Relaxed structures: MgHfO3

In MgHfO3, a fraction x of the Hf atoms was replaced by Zr. Every composition used one cell of 10 atoms with 2 of these sites, and the atoms and the lattice relaxed.

MgZrO3 (R-3), relaxed in PBE (VASP) (doubtful):
{"group": "R-3", "cell": {"a": 5.37, "c": 14.258}, "sites": [["Mg", "6c", 0, 0, 0.3546], ["O", "18f", 0.0046, 0.3023, 0.7511], ["Zr", "6c", 0, 0, 0.1415]]}
